Relaxed structures from a DFT study of Sc on Hf's site in HfO2 (Pca21)

They can include metastable forms and reference structures, such as a clean host or a free molecule. Learned potentials proposed many of the starting structures, and made any amorphous part.

A periodic cell (Hf31O64Sc, charge -1), relaxed in r2SCAN:
96
Lattice="10.4923 0 0 5.2462 -10.0601 0 5.2462 0 -10.1175" pbc="T T T"
Sc 10.671 -8.869 -10.091
Hf 15.906 -8.887 -10.113
Hf 13.279 -6.218 -10.113
Hf 18.557 -6.216 -10.115
Hf 15.915 -3.862 -10.104
Hf 10.662 -3.848 -10.11
Hf 13.299 -1.164 -10.11
O 14.521 -9.871 -8.855
O 11.892 -0.197 -8.858
O 19.75 -9.883 -8.843
O 11.914 -5.215 -8.85
O 17.158 -5.223 -8.847
O 9.289 -4.842 -8.849
O 14.536 -4.845 -8.845
O 6.666 -0.212 -8.825
O 16.445 -7.894 -8.303
O 8.573 -7.199 -8.296
O 13.827 -7.207 -8.308
O 5.948 -2.861 -8.299
O 11.197 -2.858 -8.299
O 8.575 -2.181 -8.305
O 13.823 -2.186 -8.304
O 11.215 -7.875 -8.246
Hf 12.922 -8.885 -7.586
Hf 18.199 -8.899 -7.6
Hf 10.323 -6.21 -7.578
Hf 15.569 -6.208 -7.586
Hf 7.694 -3.858 -7.582
Hf 12.945 -3.858 -7.581
Hf 5.075 -1.157 -7.599
Hf 10.31 -1.173 -7.592
O 9.08 -9.868 -6.316
O 14.324 -9.876 -6.327
O 6.449 -5.219 -6.317
O 11.7 -5.219 -6.315
O 9.071 -4.839 -6.313
O 14.322 -4.842 -6.318
O 6.449 -0.19 -6.309
O 11.705 -0.194 -6.333
O 7.173 -7.889 -5.784
O 9.796 -7.197 -5.762
O 15.038 -7.203 -5.78
O 7.167 -2.857 -5.773
O 12.415 -2.859 -5.77
O 4.545 -2.174 -5.775
O 9.792 -2.174 -5.781
O 12.424 -7.895 -5.749
Hf 15.92 -8.889 -5.065
Hf 8.049 -1.174 -5.051
Hf 13.296 -1.174 -5.053
Hf 10.669 -8.883 -5.045
Hf 8.043 -6.21 -5.047
Hf 13.296 -6.208 -5.046
Hf 5.422 -3.855 -5.048
Hf 10.666 -3.853 -5.047
O 9.292 -9.878 -3.79
O 14.541 -9.87 -3.802
O 6.677 -5.209 -3.789
O 11.914 -5.217 -3.79
O 9.295 -4.845 -3.787
O 14.539 -4.847 -3.786
O 6.672 -0.188 -3.785
O 11.909 -0.182 -3.806
O 5.951 -7.881 -3.269
O 8.577 -2.179 -3.258
O 11.194 -7.891 -3.237
O 8.578 -7.207 -3.248
O 13.815 -7.205 -3.247
O 5.949 -2.852 -3.246
O 11.196 -2.854 -3.242
O 3.326 -2.174 -3.245
Hf 7.677 -8.885 -2.506
Hf 12.953 -8.892 -2.514
Hf 5.071 -6.22 -2.5
Hf 10.318 -6.209 -2.519
Hf 7.699 -3.85 -2.518
Hf 12.939 -3.853 -2.518
Hf 5.072 -1.171 -2.517
Hf 10.324 -1.158 -2.505
O 9.082 -9.86 -1.263
O 14.289 -9.919 -1.293
O 6.447 -5.202 -1.261
O 11.7 -5.222 -1.262
O 3.827 -4.82 -1.26
O 9.07 -4.847 -1.26
O 1.239 -0.22 -1.278
O 6.439 -0.184 -1.261
O 7.178 -7.864 -0.749
O 12.409 -7.894 -0.71
O 4.525 -7.182 -0.733
O 9.799 -7.195 -0.712
O 1.922 -2.867 -0.706
O 7.16 -2.848 -0.719
O 4.537 -2.165 -0.715
O 9.789 -2.189 -0.715
Hf 2.773 -1.155 -0.001

A periodic cell (Hf31O64Sc, charge +1), relaxed in r2SCAN:
96
Lattice="10.4923 0 0 5.2462 -10.0601 0 5.2462 0 -10.1175" pbc="T T T"
Hf 15.9 -8.878 -10.112
Hf 13.323 -6.074 -10.079
Hf 10.654 -3.861 -10.102
Hf 15.891 -3.8 -10.092
Hf 13.263 -1.169 -10.098
Sc 10.634 -9.131 -9.959
Hf 18.379 -6.131 -10.017
O 14.532 -9.87 -8.866
O 11.881 -0.176 -8.858
O 19.722 -9.947 -8.789
O 11.88 -5.224 -8.843
O 17.109 -5.185 -8.809
O 9.248 -4.838 -8.846
O 14.513 -4.833 -8.839
O 6.679 -0.245 -8.814
O 16.466 -7.84 -8.354
O 8.625 -7.251 -8.422
O 13.811 -7.207 -8.339
O 5.937 -2.862 -8.27
O 11.181 -2.86 -8.317
O 8.575 -2.171 -8.305
O 13.804 -2.209 -8.292
O 11.2 -7.926 -8.203
Hf 12.921 -8.877 -7.565
Hf 18.192 -8.902 -7.598
Hf 10.317 -6.23 -7.579
Hf 15.537 -6.212 -7.552
Hf 12.911 -3.851 -7.551
Hf 10.304 -1.176 -7.584
Hf 7.7 -3.824 -7.545
Hf 5.059 -1.195 -7.539
O 9.065 -9.871 -6.297
O 14.323 -9.879 -6.327
O 6.437 -5.214 -6.314
O 11.678 -5.232 -6.294
O 9.06 -4.859 -6.312
O 14.299 -4.85 -6.309
O 6.448 -0.193 -6.298
O 11.701 -0.196 -6.34
O 7.156 -7.874 -5.849
O 9.772 -7.213 -5.783
O 15.017 -7.204 -5.782
O 12.388 -2.864 -5.767
O 7.16 -2.844 -5.761
O 4.521 -2.177 -5.76
O 9.778 -2.185 -5.778
O 12.427 -7.898 -5.726
Hf 15.91 -8.891 -5.089
Hf 8.038 -6.228 -5.059
Hf 5.415 -3.844 -5.065
Hf 13.277 -1.19 -5.059
Hf 10.667 -8.884 -5.05
Hf 13.278 -6.207 -5.019
Hf 10.651 -3.857 -5.027
Hf 8.045 -1.156 -5.044
O 9.268 -9.876 -3.788
O 14.54 -9.854 -3.796
O 6.67 -5.193 -3.811
O 11.912 -5.222 -3.755
O 9.276 -4.849 -3.78
O 14.531 -4.805 -3.787
O 6.654 -0.187 -3.781
O 11.892 -0.197 -3.823
O 6.027 -7.858 -3.372
O 8.575 -7.221 -3.256
O 5.952 -2.843 -3.256
O 11.204 -7.872 -3.239
O 13.895 -7.207 -3.205
O 11.205 -2.863 -3.209
O 3.309 -2.174 -3.233
O 8.589 -2.151 -3.241
Hf 7.688 -8.945 -2.603
Hf 5.175 -6.164 -2.638
Hf 12.952 -8.881 -2.531
Hf 10.295 -6.206 -2.524
Hf 12.943 -3.866 -2.493
Hf 7.699 -3.815 -2.528
Hf 5.069 -1.176 -2.526
Hf 10.319 -1.148 -2.508
O 14.286 -9.883 -1.259
O 9.051 -9.836 -1.255
O 6.478 -5.143 -1.293
O 1.268 -0.205 -1.283
O 6.422 -0.162 -1.256
O 11.64 -5.213 -1.224
O 3.842 -5.085 -1.24
O 9.085 -4.783 -1.249
O 5.42 -7.374 -0.862
O 6.894 -7.702 -0.792
O 4.514 -2.215 -0.754
O 12.471 -7.848 -0.728
O 9.666 -7.227 -0.734
O 1.946 -2.908 -0.674
O 7.155 -2.834 -0.715
O 9.805 -2.126 -0.689
Hf 2.795 -1.171 -0.001

A periodic cell (Hf31O64Sc, atomic moments summing to 0.8 μB), relaxed in r2SCAN:
96
Lattice="10.4923 0 0 5.2462 -10.0601 0 5.2462 0 -10.1175" pbc="T T T"
Sc 10.67 -8.882 -10.091
Hf 15.905 -8.893 -10.113
Hf 13.279 -6.203 -10.113
Hf 18.552 -6.203 -10.115
Hf 15.914 -3.858 -10.104
Hf 10.663 -3.843 -10.111
Hf 13.299 -1.162 -10.11
O 14.522 -9.867 -8.854
O 9.287 -4.838 -8.851
O 11.892 -0.195 -8.859
O 19.748 -9.878 -8.841
O 11.912 -5.213 -8.848
O 17.157 -5.221 -8.845
O 14.534 -4.843 -8.846
O 6.664 -0.207 -8.829
O 11.219 -7.865 -8.252
O 16.449 -7.885 -8.307
O 8.579 -7.203 -8.303
O 13.829 -7.213 -8.316
O 5.951 -2.856 -8.301
O 11.2 -2.854 -8.301
O 8.578 -2.181 -8.308
O 13.827 -2.186 -8.307
Hf 12.925 -8.893 -7.585
Hf 18.199 -8.903 -7.597
Hf 10.324 -6.198 -7.577
Hf 15.571 -6.199 -7.583
Hf 7.695 -3.854 -7.581
Hf 12.945 -3.856 -7.579
Hf 5.074 -1.153 -7.597
Hf 10.312 -1.17 -7.589
O 9.081 -9.865 -6.315
O 14.325 -9.873 -6.326
O 6.45 -5.216 -6.316
O 11.699 -5.216 -6.314
O 9.072 -4.838 -6.315
O 14.323 -4.84 -6.319
O 6.45 -0.186 -6.31
O 11.707 -0.191 -6.333
O 7.168 -7.882 -5.788
O 12.42 -7.889 -5.754
O 9.792 -7.198 -5.768
O 15.033 -7.203 -5.784
O 7.163 -2.852 -5.776
O 12.411 -2.855 -5.771
O 4.542 -2.172 -5.778
O 9.789 -2.173 -5.783
Hf 15.917 -8.889 -5.069
Hf 8.048 -1.172 -5.052
Hf 13.295 -1.173 -5.053
Hf 10.667 -8.884 -5.046
Hf 8.041 -6.205 -5.05
Hf 13.293 -6.201 -5.048
Hf 5.419 -3.851 -5.049
Hf 10.665 -3.849 -5.047
O 9.29 -9.874 -3.788
O 14.54 -9.864 -3.801
O 6.675 -5.209 -3.789
O 11.912 -5.216 -3.788
O 9.291 -4.841 -3.788
O 14.537 -4.843 -3.785
O 6.669 -0.188 -3.786
O 11.905 -0.182 -3.807
O 5.956 -7.873 -3.272
O 8.583 -7.21 -3.254
O 13.822 -7.206 -3.251
O 8.58 -2.179 -3.261
O 11.197 -7.883 -3.239
O 11.197 -2.85 -3.242
O 5.952 -2.848 -3.247
O 3.329 -2.174 -3.248
Hf 7.68 -8.892 -2.513
Hf 12.954 -8.897 -2.52
Hf 5.076 -6.209 -2.508
Hf 10.321 -6.199 -2.523
Hf 12.939 -3.851 -2.518
Hf 7.699 -3.849 -2.52
Hf 5.073 -1.168 -2.519
Hf 10.325 -1.153 -2.506
O 9.081 -9.856 -1.26
O 14.289 -9.914 -1.292
O 6.446 -5.203 -1.259
O 11.7 -5.221 -1.259
O 3.83 -4.819 -1.26
O 9.071 -4.844 -1.261
O 1.241 -0.217 -1.279
O 6.441 -0.181 -1.262
O 7.169 -7.852 -0.757
O 12.404 -7.882 -0.717
O 4.518 -7.192 -0.74
O 9.791 -7.2 -0.717
O 1.919 -2.863 -0.708
O 7.158 -2.844 -0.722
O 4.535 -2.162 -0.717
O 9.787 -2.186 -0.718
Hf 2.774 -1.154 0

A periodic cell (Hf63O128Sc, charge -1), relaxed in r2SCAN:
192
Lattice="0 10.0601 10.1175 0 10.0601 -10.1175 -10.4923 10.0601 0" pbc="T T T"
O -3.832 14.906 -8.852
O -6.454 15.275 -8.852
O -1.243 10.236 -8.842
O -9.073 19.912 -8.827
O -1.922 12.923 -8.293
O -7.164 17.943 -8.301
Hf -0.174 8.907 -7.6
Hf -2.786 11.223 -7.597
Hf -5.414 13.916 -7.585
Hf -8.047 16.271 -7.581
O -1.414 10.253 -6.316
O -4.043 14.903 -6.321
O -6.666 15.274 -6.323
O -9.291 19.931 -6.309
O -0.706 7.887 -5.772
O -3.324 12.231 -5.773
O -5.95 12.916 -5.779
O -0.703 12.925 -5.757
O -8.574 17.263 -5.771
O -3.333 17.267 -5.777
O -5.955 17.946 -5.772
O -8.566 22.285 -5.743
Hf -2.443 8.884 -5.054
Hf -5.071 11.236 -5.053
Hf -2.452 13.914 -5.052
Hf -5.074 16.265 -5.053
Hf -7.701 18.95 -5.054
Hf -10.319 21.297 -5.05
Hf -7.697 13.914 -5.046
Hf -10.323 16.265 -5.049
O -1.206 5.212 -3.789
O -3.826 9.874 -3.795
O -6.448 10.242 -3.795
O -1.205 10.248 -3.788
O -9.068 14.911 -3.794
O -3.828 14.908 -3.792
O -6.449 15.281 -3.793
O -1.205 15.275 -3.789
O -9.077 19.934 -3.785
O -3.829 19.934 -3.793
O -6.455 20.308 -3.791
O -9.076 24.965 -3.788
O -7.158 12.913 -3.252
O -1.916 17.939 -3.259
O -1.919 7.888 -3.242
O -4.538 12.235 -3.246
O -1.92 12.918 -3.24
O -9.79 17.268 -3.245
O -4.544 17.266 -3.247
O -7.168 17.949 -3.245
O -9.793 22.293 -3.234
O -7.168 22.982 -3.239
Hf -0.182 3.838 -2.499
Hf -2.798 6.203 -2.523
Hf -5.423 8.889 -2.519
Hf -0.174 8.886 -2.521
Hf -8.061 11.237 -2.503
Hf -2.798 11.234 -2.524
Hf -5.424 13.915 -2.523
Hf -0.175 13.92 -2.521
Hf -8.046 16.262 -2.522
Hf -2.795 16.272 -2.519
Hf -5.422 18.947 -2.523
Hf -8.045 21.298 -2.522
O -1.423 5.244 -1.259
O -4.037 9.874 -1.264
O -1.419 10.25 -1.263
O -6.65 10.26 -1.264
O -9.294 14.921 -1.266
O -4.043 14.903 -1.264
O -6.669 15.275 -1.263
O -1.421 15.273 -1.262
O -9.291 19.937 -1.262
O -4.062 19.937 -1.263
O -6.674 20.306 -1.263
O -9.29 24.96 -1.259
O -8.561 12.261 -0.751
O -0.73 2.885 -0.734
O -3.336 7.21 -0.719
O -5.96 7.888 -0.719
O -0.706 7.895 -0.711
O -3.327 12.232 -0.715
O -5.94 12.925 -0.712
O -0.708 12.917 -0.714
O -8.581 17.272 -0.718
O -3.334 17.267 -0.718
O -5.958 17.945 -0.716
O -0.706 17.935 -0.712
O -8.577 22.294 -0.712
O -3.338 22.291 -0.714
O -5.957 22.976 -0.717
O -8.57 27.311 -0.701
Hf -2.432 3.845 0.004
Hf -5.078 6.208 0.008
Hf -7.72 8.908 -0.001
Hf -2.453 8.886 0.006
Hf -5.08 11.234 0.005
Sc -10.318 11.252 0.03
Hf -7.707 13.905 0.005
Hf -2.455 13.917 0.007
Hf -10.325 16.265 0.007
Hf -5.074 16.264 0.005
Hf -7.7 18.946 0.008
Hf -2.444 18.958 0.009
Hf -10.323 21.296 0.007
Hf -5.078 21.295 0.007
Hf -7.696 23.98 0.007
Hf -10.319 26.328 0.014
O -1.208 5.221 1.269
O -3.832 9.875 1.265
O -6.458 10.248 1.262
O -1.21 10.248 1.264
O -9.076 14.909 1.265
O -3.83 14.903 1.267
O -6.451 15.284 1.27
O -1.206 15.269 1.267
O -9.08 19.934 1.263
O -3.847 19.925 1.263
O -6.461 20.308 1.266
O -9.075 24.958 1.27
O -4.541 7.208 1.813
O -1.921 7.886 1.811
O -4.541 12.234 1.814
O -7.159 12.915 1.811
O -1.919 12.913 1.812
O -9.787 17.268 1.815
O -4.543 17.262 1.816
O -7.167 17.947 1.815
O -1.914 17.933 1.815
O -9.789 22.294 1.812
O -4.539 22.292 1.813
O -7.162 22.975 1.81
O -9.793 27.319 1.821
O -9.771 12.247 1.881
Hf -0.172 3.849 2.54
Hf -2.798 6.199 2.534
Hf -5.431 8.888 2.534
Hf -0.176 8.886 2.534
Hf -8.065 11.236 2.532
Hf -2.801 11.234 2.538
Hf -5.425 13.916 2.534
Hf -0.173 13.916 2.539
Hf -8.044 16.262 2.537
Hf -2.795 16.266 2.537
Hf -5.419 18.948 2.533
Hf -8.042 21.295 2.534
O -1.423 5.222 3.802
O -4.045 9.873 3.794
O -6.667 10.247 3.796
O -1.42 10.244 3.789
O -9.288 14.907 3.801
O -4.044 14.903 3.796
O -6.666 15.278 3.798
O -1.421 15.276 3.796
O -9.286 19.934 3.788
O -4.037 19.931 3.793
O -6.663 20.307 3.794
O -9.291 24.964 3.798
O -0.706 7.885 4.337
O -3.333 12.235 4.341
O -5.952 12.919 4.345
O -0.711 12.912 4.335
O -8.576 17.267 4.346
O -3.33 17.263 4.346
O -5.953 17.947 4.341
O -8.575 22.298 4.331
Hf -2.447 8.885 5.069
Hf -5.077 11.234 5.064
Hf -7.698 13.916 5.069
Hf -2.449 13.915 5.069
Hf -10.321 16.27 5.074
Hf -5.076 16.265 5.066
Hf -7.697 18.951 5.071
Hf -10.318 21.293 5.062
O -1.203 10.249 6.314
O -3.831 14.905 6.323
O -6.452 15.277 6.328
O -9.079 19.942 6.312
O -4.548 12.234 6.869
O -1.926 12.912 6.863
O -9.789 17.268 6.88
O -4.543 17.267 6.871
O -7.166 17.947 6.873
O -9.788 22.303 6.851
Hf -0.169 8.907 7.615
Hf -2.792 11.228 7.601
Hf -5.416 13.915 7.597
Hf -8.049 16.272 7.603
O -1.456 10.2 8.822
O -9.249 19.899 8.838
O -4.042 14.907 8.854
O -6.665 15.276 8.853

A periodic cell (Hf63O128Sc, charge +1), relaxed in r2SCAN:
192
Lattice="0 10.0601 10.1175 0 10.0601 -10.1175 -10.4923 10.0601 0" pbc="T T T"
O -1.255 10.167 -8.78
O -3.863 14.945 -8.813
O -6.452 15.279 -8.846
O -9.06 19.872 -8.812
O -1.857 12.876 -8.41
O -7.148 17.933 -8.324
Hf -2.78 11.221 -7.582
Hf -5.431 13.921 -7.567
Hf -8.036 16.265 -7.587
Hf -0.174 8.847 -7.54
O -1.421 10.247 -6.292
O -4.049 14.919 -6.312
O -6.669 15.271 -6.316
O -9.288 19.935 -6.302
O -0.716 7.888 -5.756
O -3.335 12.249 -5.802
O -5.953 12.913 -5.785
O -0.72 12.915 -5.786
O -8.573 17.279 -5.785
O -3.327 17.275 -5.757
O -5.956 17.95 -5.777
O -8.562 22.293 -5.738
Hf -5.064 11.24 -5.063
Hf -7.694 13.897 -5.066
Hf -10.306 16.281 -5.077
Hf -7.695 18.966 -5.053
Hf -2.458 8.885 -5.035
Hf -2.458 13.922 -5.049
Hf -5.082 16.275 -5.042
Hf -10.323 21.298 -5.048
O -1.19 5.258 -3.795
O -3.839 9.882 -3.793
O -1.208 10.247 -3.779
O -6.467 10.254 -3.808
O -9.059 14.927 -3.819
O -3.837 14.907 -3.788
O -6.456 15.277 -3.788
O -1.211 15.276 -3.793
O -9.075 19.942 -3.787
O -3.817 19.939 -3.791
O -6.442 20.328 -3.793
O -9.074 24.971 -3.793
O -4.542 12.24 -3.257
O -7.157 12.908 -3.261
O -1.923 12.914 -3.252
O -9.769 17.279 -3.263
O -1.924 7.882 -3.233
O -4.541 17.272 -3.238
O -1.908 17.947 -3.244
O -7.148 17.98 -3.243
O -9.789 22.302 -3.241
O -7.15 22.987 -3.233
Hf -0.057 3.903 -2.648
Hf -8.044 11.178 -2.614
Hf -2.776 6.192 -2.494
Hf -5.415 8.888 -2.537
Hf -0.173 8.888 -2.527
Hf -2.799 11.239 -2.515
Hf -5.428 13.917 -2.531
Hf -0.177 13.917 -2.52
Hf -8.025 16.311 -2.529
Hf -2.796 16.265 -2.53
Hf -5.404 18.971 -2.521
Hf -8.042 21.303 -2.525
O -1.393 4.977 -1.251
O -4.051 9.869 -1.262
O -1.427 10.234 -1.256
O -6.677 10.299 -1.27
O -4.046 14.893 -1.257
O -9.245 14.994 -1.304
O -6.627 15.33 -1.262
O -1.421 15.282 -1.262
O -9.294 19.938 -1.265
O -4.032 19.971 -1.26
O -6.658 20.325 -1.268
O -9.292 24.962 -1.265
O -10.312 12.771 -0.856
O -0.731 7.83 -0.751
O -8.85 12.441 -0.798
O -3.308 7.175 -0.691
O -5.948 7.917 -0.734
O -3.374 12.251 -0.726
O -6.082 12.893 -0.734
O -0.726 12.908 -0.727
O -8.566 17.293 -0.708
O -3.323 17.266 -0.726
O -5.935 17.975 -0.707
O -0.689 17.956 -0.696
O -8.57 22.299 -0.715
O -3.194 22.33 -0.725
O -5.914 22.986 -0.713
O -8.57 27.317 -0.706
Hf -5.11 6.247 0.019
Hf -7.7 8.897 -0.008
Hf -2.46 8.889 0.01
Hf -5.09 11.237 0.006
Hf -2.456 13.92 0.007
Hf -7.647 14.054 0.037
Hf -10.312 16.265 0.014
Hf -5.048 16.293 0
Hf -2.45 18.939 0.019
Hf -7.687 18.966 0.003
Hf -10.321 21.299 0.002
Hf -5.053 21.304 0.008
Hf -7.691 23.979 0.003
Hf -10.319 26.317 0.013
Hf -2.585 3.938 0.1
Sc -10.344 10.996 0.162
O -1.232 5.228 1.264
O -3.837 9.886 1.258
O -1.205 10.243 1.258
O -6.464 10.253 1.26
O -9.089 14.911 1.266
O -3.839 14.903 1.274
O -6.461 15.306 1.265
O -1.206 15.26 1.263
O -9.072 19.937 1.254
O -3.833 19.942 1.269
O -6.431 20.325 1.255
O -9.068 24.955 1.26
O -4.536 7.23 1.818
O -1.916 7.902 1.814
O -4.549 12.24 1.811
O -7.168 12.933 1.785
O -1.919 12.909 1.806
O -9.789 17.266 1.803
O -4.537 17.269 1.811
O -1.915 17.902 1.818
O -7.168 17.967 1.829
O -9.785 22.292 1.804
O -4.49 22.341 1.777
O -7.147 22.974 1.803
O -9.793 27.295 1.835
O -9.772 12.205 1.902
Hf -0.165 3.836 2.539
Hf -5.431 8.901 2.54
Hf -0.169 8.893 2.529
Hf -2.798 11.237 2.533
Hf -5.419 13.916 2.55
Hf -0.168 13.913 2.53
Hf -2.798 16.25 2.546
Hf -5.411 18.951 2.529
Hf -8.033 21.293 2.515
Hf -2.792 6.248 2.573
Hf -8.053 11.253 2.554
Hf -8.049 16.286 2.557
O -1.423 5.211 3.797
O -4.036 9.881 3.795
O -1.41 10.25 3.787
O -6.658 10.252 3.799
O -9.289 14.906 3.796
O -4.04 14.895 3.818
O -6.663 15.281 3.794
O -1.416 15.271 3.799
O -9.272 19.925 3.775
O -4.034 19.939 3.792
O -6.652 20.307 3.783
O -9.285 24.963 3.789
O -0.706 7.881 4.33
O -3.314 12.24 4.348
O -5.949 12.917 4.339
O -0.7 12.924 4.339
O -8.58 17.262 4.342
O -3.329 17.264 4.347
O -5.943 17.944 4.345
O -8.564 22.291 4.293
Hf -7.684 18.935 5.038
Hf -10.313 21.29 5.026
Hf -2.437 8.896 5.074
Hf -5.061 11.24 5.07
Hf -7.693 13.923 5.076
Hf -2.437 13.913 5.081
Hf -10.328 16.262 5.073
Hf -5.061 16.266 5.077
O -1.184 10.251 6.324
O -6.44 15.281 6.328
O -9.074 19.921 6.287
O -3.802 14.906 6.355
O -9.708 22.319 6.747
O -4.501 12.253 6.874
O -1.823 12.911 6.896
O -9.787 17.269 6.877
O -4.517 17.262 6.891
O -7.156 17.951 6.864
Hf -0.165 8.894 7.616
Hf -2.756 11.237 7.588
Hf -5.412 13.921 7.597
Hf -8.048 16.271 7.598
O -9.22 19.933 8.826
O -1.426 10.222 8.861
O -4.071 14.931 8.888
O -6.671 15.287 8.859

A periodic cell (Hf31O64Sc, charge +1), relaxed in HSE06:
96
Lattice="10.4923 0 0 5.2462 -10.0601 0 5.2462 0 -10.1175" pbc="T T T"
Hf 15.897 -8.877 -10.112
Hf 13.317 -6.078 -10.08
Hf 10.652 -3.862 -10.102
Hf 15.889 -3.805 -10.093
Hf 13.266 -1.163 -10.1
Sc 10.636 -9.138 -9.953
Hf 18.384 -6.132 -10.023
O 14.52 -9.867 -8.866
O 11.874 -0.177 -8.858
O 19.723 -9.941 -8.795
O 11.871 -5.224 -8.843
O 17.104 -5.19 -8.812
O 9.243 -4.839 -8.847
O 14.502 -4.834 -8.841
O 6.661 -0.245 -8.821
O 16.467 -7.843 -8.355
O 8.635 -7.253 -8.429
O 13.811 -7.204 -8.339
O 5.936 -2.871 -8.268
O 11.182 -2.864 -8.314
O 8.576 -2.165 -8.304
O 13.804 -2.201 -8.289
O 11.2 -7.94 -8.224
Hf 12.923 -8.879 -7.568
Hf 18.197 -8.901 -7.6
Hf 10.324 -6.236 -7.585
Hf 15.542 -6.209 -7.553
Hf 12.915 -3.852 -7.554
Hf 10.309 -1.173 -7.584
Hf 7.704 -3.827 -7.548
Hf 5.061 -1.194 -7.543
O 9.074 -9.871 -6.298
O 14.333 -9.877 -6.327
O 6.446 -5.214 -6.313
O 11.688 -5.234 -6.297
O 9.071 -4.86 -6.314
O 14.308 -4.848 -6.31
O 6.456 -0.194 -6.3
O 11.712 -0.198 -6.339
O 7.154 -7.875 -5.85
O 9.77 -7.211 -5.786
O 15.015 -7.2 -5.783
O 12.39 -2.87 -5.763
O 7.161 -2.848 -5.759
O 4.52 -2.171 -5.757
O 9.778 -2.181 -5.775
O 12.423 -7.903 -5.728
Hf 15.907 -8.892 -5.091
Hf 8.033 -6.225 -5.06
Hf 5.412 -3.845 -5.066
Hf 13.274 -1.187 -5.057
Hf 10.662 -8.887 -5.05
Hf 13.275 -6.207 -5.023
Hf 10.648 -3.859 -5.029
Hf 8.042 -1.155 -5.045
O 9.255 -9.87 -3.784
O 14.53 -9.853 -3.795
O 6.658 -5.195 -3.808
O 11.904 -5.223 -3.758
O 9.267 -4.847 -3.78
O 14.522 -4.807 -3.787
O 6.644 -0.188 -3.781
O 11.883 -0.198 -3.817
O 6.024 -7.86 -3.374
O 8.572 -7.215 -3.252
O 5.952 -2.846 -3.254
O 11.205 -7.876 -3.237
O 13.893 -7.2 -3.201
O 11.203 -2.868 -3.207
O 3.31 -2.17 -3.231
O 8.589 -2.144 -3.238
Hf 7.684 -8.942 -2.598
Hf 5.174 -6.164 -2.639
Hf 12.959 -8.885 -2.53
Hf 10.298 -6.205 -2.525
Hf 12.944 -3.868 -2.495
Hf 7.701 -3.816 -2.527
Hf 5.07 -1.173 -2.527
Hf 10.323 -1.145 -2.505
O 14.307 -9.871 -1.252
O 9.059 -9.834 -1.254
O 6.484 -5.143 -1.292
O 1.27 -0.196 -1.273
O 6.433 -0.162 -1.257
O 11.653 -5.216 -1.227
O 3.849 -5.077 -1.242
O 9.092 -4.787 -1.248
O 6.859 -7.7 -0.786
O 5.431 -7.377 -0.843
O 4.514 -2.208 -0.752
O 12.476 -7.854 -0.727
O 9.669 -7.225 -0.737
O 1.946 -2.913 -0.671
O 7.155 -2.836 -0.713
O 9.806 -2.123 -0.687
Hf 2.789 -1.17 -0.003

A periodic cell (Hf31O64Sc, charge -1), relaxed in HSE06:
96
Lattice="10.4923 0 0 5.2462 -10.0601 0 5.2462 0 -10.1175" pbc="T T T"
Sc 10.668 -8.87 -10.085
Hf 15.903 -8.888 -10.115
Hf 13.274 -6.218 -10.113
Hf 18.557 -6.219 -10.115
Hf 15.912 -3.865 -10.106
Hf 10.658 -3.845 -10.112
Hf 13.298 -1.161 -10.113
O 14.513 -9.87 -8.857
O 11.905 -5.213 -8.851
O 11.886 -0.197 -8.858
O 19.746 -9.876 -8.85
O 17.152 -5.224 -8.847
O 9.282 -4.842 -8.848
O 14.529 -4.845 -8.846
O 6.654 -0.206 -8.832
O 11.213 -7.881 -8.254
O 16.446 -7.898 -8.303
O 8.573 -7.195 -8.294
O 13.828 -7.205 -8.308
O 5.948 -2.865 -8.3
O 11.199 -2.862 -8.299
O 8.576 -2.176 -8.304
O 13.825 -2.179 -8.304
Hf 12.922 -8.886 -7.589
Hf 18.203 -8.899 -7.601
Hf 10.328 -6.214 -7.581
Hf 15.572 -6.207 -7.586
Hf 7.699 -3.856 -7.584
Hf 12.95 -3.858 -7.581
Hf 5.078 -1.152 -7.602
Hf 10.313 -1.172 -7.592
O 9.088 -9.866 -6.317
O 14.331 -9.874 -6.328
O 6.458 -5.219 -6.317
O 11.707 -5.22 -6.317
O 9.079 -4.84 -6.315
O 14.33 -4.843 -6.318
O 6.457 -0.19 -6.309
O 11.715 -0.195 -6.334
O 7.173 -7.892 -5.783
O 9.796 -7.193 -5.761
O 15.038 -7.2 -5.78
O 7.167 -2.861 -5.773
O 12.415 -2.864 -5.768
O 4.544 -2.168 -5.776
O 9.793 -2.171 -5.78
O 12.423 -7.9 -5.75
Hf 15.918 -8.892 -5.067
Hf 8.046 -1.173 -5.052
Hf 13.294 -1.173 -5.053
Hf 10.667 -8.885 -5.045
Hf 8.041 -6.209 -5.046
Hf 13.292 -6.207 -5.048
Hf 5.417 -3.854 -5.049
Hf 10.664 -3.854 -5.046
O 9.284 -9.878 -3.79
O 14.534 -9.869 -3.802
O 6.668 -5.209 -3.789
O 11.907 -5.218 -3.789
O 9.287 -4.843 -3.786
O 14.533 -4.848 -3.785
O 6.665 -0.19 -3.785
O 11.902 -0.183 -3.806
O 5.951 -7.883 -3.27
O 8.58 -2.176 -3.257
O 11.194 -7.894 -3.236
O 8.577 -7.205 -3.246
O 13.817 -7.201 -3.246
O 5.95 -2.855 -3.246
O 11.197 -2.858 -3.24
O 3.327 -2.171 -3.244
Hf 7.676 -8.886 -2.504
Hf 12.955 -8.894 -2.515
Hf 5.073 -6.222 -2.496
Hf 10.321 -6.208 -2.52
Hf 7.7 -3.851 -2.519
Hf 12.943 -3.854 -2.517
Hf 5.076 -1.169 -2.518
Hf 10.329 -1.153 -2.504
O 9.087 -9.86 -1.261
O 14.302 -9.913 -1.29
O 6.453 -5.203 -1.26
O 11.709 -5.225 -1.261
O 3.835 -4.823 -1.258
O 9.076 -4.848 -1.26
O 1.24 -0.213 -1.27
O 6.448 -0.184 -1.261
O 7.167 -7.871 -0.743
O 12.41 -7.899 -0.709
O 4.528 -7.189 -0.728
O 9.796 -7.192 -0.71
O 1.92 -2.872 -0.705
O 7.16 -2.851 -0.718
O 4.535 -2.159 -0.715
O 9.789 -2.186 -0.715
Hf 2.767 -1.155 0
